Relaxed structures: GeSbF5

In GeSbF5, one Sb atom in 4 (site 1 of 2) was replaced by Si or Bi. All runs used one cell of 28 atoms, in which the atoms and the lattice relaxed.

GeSbF5 (P1), relaxed in rVV10:
28
Lattice="2.7094 -6.7739 -0.1881 -1.9373 -3.7426 -6.0193 6.873 2.4117 -5.1785" pbc="T T T"
F 5.956 -5.926 -10.659
F 5.424 -3.681 -9.373
F 5.159 -7.28 -8.544
F 5.113 -0.705 -8.244
Ge 6.937 -3.217 -8.074
F 1.592 -4.806 -7.673
F 7.352 -5.116 -7.347
F 3.724 -2.628 -6.96
F 4.627 -5.17 -6.943
Sb 3.833 -0.393 -6.758
F 2.77 -7.316 -6.16
Ge 3.675 -4.194 -5.636
F 5.82 -0.852 -5.645
F -0.278 -3.203 -5.325
Ge 6.725 2.27 -5.122
F 5.482 -3.512 -4.999
F 2.134 -1.873 -4.967
F 1.246 -6.042 -4.282
Sb 0.386 -1.458 -4.106
F 4.311 -6.403 -3.868
Sb 6.146 -1.768 -3.78
F 4.297 0.422 -3.767
F 1.336 -3.227 -2.851
F 4 -3.427 -2.739
Ge 3.114 0.835 -2.381
F 2.611 -5.35 -1.455
Sb 2.72 -3.114 -1.253
F 0.805 -1.117 -1.25

Bi substituting for Sb (site 1 of 2) in GeSbF5 (P1), 1 in 4, relaxed in rVV10:
28
Lattice="2.8671 -6.7442 -0.2626 -2.1203 -3.8269 -5.8815 7.0479 2.2365 -4.7604" pbc="T T T"
Ge 4.921 -1.79 -10.382
F 5.771 -4.237 -8.975
F 5.11 -7.426 -8.388
F 7.805 -7.023 -8.365
Ge 7.115 -3.389 -7.646
F 1.52 -4.889 -7.378
F 3.838 -2.768 -6.753
F 4.713 -5.394 -6.634
Bi 6.62 -7.132 -6.55
F 7.574 -5.018 -6.55
F 2.807 -7.491 -5.947
F 5.801 -0.972 -5.518
Ge 3.688 -4.269 -5.446
F -0.215 -3.46 -4.967
F 5.519 -3.679 -4.775
F 7.88 -2.434 -4.803
F 2.126 -1.925 -4.819
F 1.424 -6.162 -4.061
Sb 0.357 -1.632 -3.844
F 4.175 0.307 -3.778
F 4.42 -6.462 -3.72
Sb 6.34 -2.001 -3.624
F 4.141 -3.386 -2.598
F 1.508 -3.348 -2.648
Ge 3.105 0.767 -2.269
F 3.025 -5.379 -1.246
Sb 2.883 -3.163 -1.068
F 0.9 -1.202 -1.071
